Relaxed structures: VMoAs4

Films of VMoAs4 with (010) faces were cut to different thicknesses. Each has the bulk's composition, and bare surfaces. Indices refer to the conventional cell of the ordered crystal (Cm). The in-plane lattice was held at the bulk's, and all atoms relaxed.

VMoAs4 (Cm), relaxed in PBEsol:
{"group": "Cm", "cell": {"a": 9.034, "b": 3.26, "c": 7.524, "beta": 119.4}, "sites": [["As", "2a", 0.0104, 0, 0.6706], ["As", "2a", 0.0557, 0.5, 0.2993], ["As", "2a", 0.2491, 0.5, 0.0856], ["As", "2a", 0.3043, 0, 0.737], ["Mo", "2a", 0.3098, 0, 0.395], ["V", "2a", 0.4999, 0.5, 0]]}

The (010) surface of VMoAs4 (Cm), 4.9 Å film, relaxed in r2SCAN:
18
Lattice="8.4651 0.0028 0 -2.75 7.0416 0 0 0 16.2603" pbc="T T F"
As 1.974 5.679 6.238
As 6.494 0.591 6.359
As -1.65 5.287 6.52
Mo 5.684 2.999 6.612
As 1.676 1.242 6.81
V 3.013 3.468 6.919
V 8.369 0.091 8.13
As 4.27 1.546 8.13
As -0.922 2.448 8.13
As 0.965 4.087 8.13
As 4.639 4.861 8.13
Mo 0.065 6.381 8.13
V 3.013 3.468 9.342
As 1.676 1.242 9.45
Mo 5.684 2.999 9.649
As -1.65 5.287 9.741
As 6.494 0.591 9.901
As 1.974 5.679 10.023

The (010) surface of VMoAs4 (Cm), 4.9 Å film, relaxed in PBEsol:
18
Lattice="8.4547 0.0007 0 -2.7484 7.0039 0 0 0 16.2603" pbc="T T F"
As 1.959 5.64 6.28
As 6.485 0.588 6.402
As -1.635 5.256 6.549
Mo 5.671 2.996 6.617
As 1.66 1.25 6.816
V 3.021 3.425 6.942
V 8.367 0.088 8.13
As 4.284 1.518 8.13
As -0.926 2.438 8.13
As 0.958 4.059 8.13
As 4.617 4.846 8.13
Mo 0.069 6.356 8.13
V 3.021 3.425 9.318
As 1.66 1.25 9.444
Mo 5.671 2.996 9.643
As -1.635 5.256 9.711
As 6.485 0.588 9.859
As 1.959 5.64 9.981

The (010) surface of VMoAs4 (Cm), 6.5 Å film, relaxed in r2SCAN:
24
Lattice="8.4651 0.0028 0 -2.75 7.0416 0 0 0 17.8905" pbc="T T F"
As 2.012 5.783 6.317
As 6.573 0.608 6.37
As 1.774 1.272 6.509
As -1.686 5.19 6.547
Mo 5.678 2.954 6.664
V 2.902 3.47 6.716
V 0.027 0.022 8.068
As 3.985 1.747 8.142
As -0.86 2.423 8.112
As 1.039 4.009 8.128
As 4.519 4.727 8.142
Mo 0.084 6.42 8.105
As 1.661 1.205 9.748
As -1.623 5.267 9.748
As 6.647 0.489 9.762
Mo 5.692 2.901 9.786
V 2.885 3.545 9.823
As 1.997 5.946 9.778
Mo 0.07 6.474 11.227
V -2.706 6.99 11.175
As 3.922 1.67 11.344
As 4.632 4.795 11.382
As 0.965 4.127 11.521
As -0.845 2.261 11.574

The (010) surface of VMoAs4 (Cm), 6.5 Å film, relaxed in PBEsol:
24
Lattice="8.4547 0.0007 0 -2.7484 7.0039 0 0 0 17.8905" pbc="T T F"
As 6.562 0.608 6.425
As 2.013 5.746 6.371
As 1.747 1.268 6.566
As -1.663 5.154 6.588
Mo 5.659 2.944 6.696
V 2.914 3.444 6.734
V 0.029 0.026 8.083
As -0.855 2.41 8.126
As 1.041 3.982 8.128
Mo 0.081 6.382 8.115
As 3.984 1.722 8.169
As 4.493 4.724 8.163
As 1.64 1.222 9.727
As -1.618 5.224 9.722
As 6.642 0.48 9.762
Mo 5.683 2.881 9.775
V 2.882 3.528 9.808
As 1.998 5.912 9.764
Mo 0.058 6.446 11.194
V -2.687 6.946 11.157
As 3.939 1.652 11.303
As 4.6 4.77 11.324
As -0.84 2.244 11.519
As 0.96 4.109 11.466

The (010) surface of VMoAs4 (Cm), 8.2 Å film, relaxed in r2SCAN:
30
Lattice="8.4651 0.0028 0 -2.75 7.0416 0 0 0 19.5207" pbc="T T F"
As 6.563 0.616 6.34
As 2.011 5.766 6.276
As 1.759 1.24 6.505
As -1.67 5.222 6.541
Mo 5.685 2.969 6.633
V 2.901 3.457 6.697
V 0.006 0.014 8.078
As 4.003 1.749 8.121
As -0.853 2.41 8.077
As 1.029 4.012 8.091
As 4.516 4.73 8.113
Mo 0.089 6.426 8.115
As 6.642 0.482 9.76
As 1.664 1.113 9.76
Mo 5.704 2.93 9.76
V 2.884 3.521 9.76
As -1.617 5.347 9.76
As 1.995 5.953 9.76
V 0.006 0.014 11.443
As 4.003 1.749 11.399
As -0.853 2.41 11.444
As 1.029 4.012 11.43
As 4.516 4.73 11.408
Mo 0.089 6.426 11.405
V 2.901 3.457 12.824
Mo 5.685 2.969 12.888
As 1.759 1.24 13.016
As -1.67 5.222 12.98
As 6.563 0.616 13.181
As 2.011 5.766 13.245

The (010) surface of VMoAs4 (Cm), 8.2 Å film, relaxed in PBEsol:
30
Lattice="8.4547 0.0007 0 -2.7484 7.0039 0 0 0 19.5207" pbc="T T F"
As 2.009 5.735 6.346
As 6.553 0.612 6.403
As 1.731 1.237 6.577
As -1.65 5.188 6.595
Mo 5.67 2.962 6.673
V 2.911 3.43 6.727
V 0.008 0.018 8.111
As -0.852 2.401 8.103
As 1.033 3.98 8.109
As 4.49 4.725 8.141
Mo 0.087 6.386 8.143
As 4.009 1.722 8.151
As 6.628 0.483 9.76
As 1.662 1.129 9.76
Mo 5.69 2.912 9.76
V 2.889 3.5 9.76
As -1.621 5.299 9.76
As 1.997 5.907 9.76
V 0.008 0.018 11.41
As 4.009 1.722 11.37
As -0.852 2.401 11.418
As 1.033 3.98 11.412
As 4.49 4.725 11.38
Mo 0.087 6.386 11.377
Mo 5.67 2.962 12.848
V 2.911 3.43 12.793
As 1.731 1.237 12.944
As -1.65 5.188 12.926
As 6.553 0.612 13.118
As 2.009 5.735 13.175

The (010) surface of VMoAs4 (Cm), 9.8 Å film, relaxed in r2SCAN:
36
Lattice="8.4651 0.0028 0 -2.75 7.0416 0 0 0 21.1509" pbc="T T F"
As 6.567 0.623 6.331
As 2.013 5.759 6.268
As 1.766 1.236 6.489
As -1.681 5.227 6.535
Mo 5.676 2.97 6.631
V 2.913 3.457 6.684
V 0.002 0.024 8.062
As 3.996 1.747 8.115
As -0.848 2.414 8.055
As 1.029 4.006 8.062
As 4.517 4.731 8.11
Mo 0.091 6.419 8.098
As 6.633 0.482 9.736
As 1.667 1.121 9.734
As -1.613 5.344 9.741
As 1.999 5.934 9.741
Mo 5.709 2.936 9.76
V 2.867 3.51 9.766
As 3.995 1.824 11.41
As -0.858 2.412 11.41
As 1.025 4.001 11.415
As 4.524 4.643 11.417
Mo 0.101 6.456 11.391
V -2.741 7.03 11.385
As 1.659 1.209 13.04
As -1.612 5.267 13.036
As 6.636 0.487 13.088
Mo 5.699 2.9 13.052
V 2.859 3.546 13.089
As 2.009 5.937 13.096
Mo 0.069 6.489 14.519
V -2.694 6.977 14.467
As 3.927 1.708 14.616
As 4.623 4.758 14.662
As 0.959 4.143 14.82
As -0.844 2.236 14.883

The (010) surface of VMoAs4 (Cm), 9.8 Å film, relaxed in PBEsol:
36
Lattice="8.4547 0.0007 0 -2.7484 7.0039 0 0 0 21.1509" pbc="T T F"
As 6.553 0.617 6.413
As 2.014 5.73 6.352
As 1.738 1.237 6.573
As -1.662 5.192 6.602
Mo 5.66 2.961 6.691
V 2.923 3.431 6.733
V 0.005 0.027 8.108
As -0.848 2.405 8.099
As 1.033 3.975 8.098
Mo 0.091 6.381 8.138
As 4 1.723 8.165
As 4.489 4.725 8.158
As 1.66 1.137 9.743
As -1.611 5.295 9.748
As 6.623 0.478 9.751
Mo 5.697 2.916 9.777
V 2.869 3.49 9.783
As 2 5.896 9.753
As 3.99 1.794 11.403
As -0.853 2.394 11.398
As 1.022 3.98 11.4
As 4.513 4.639 11.408
Mo 0.096 6.417 11.374
V -2.732 6.992 11.368
As 1.636 1.222 12.992
Mo 5.693 2.879 13.013
V 2.859 3.529 13.043
As -1.602 5.224 12.986
As 6.635 0.474 13.053
As 2.005 5.908 13.052
V -2.679 6.933 14.418
As 3.94 1.69 14.549
Mo 0.058 6.462 14.46
As 4.591 4.739 14.577
As 0.952 4.119 14.738
As -0.839 2.228 14.799
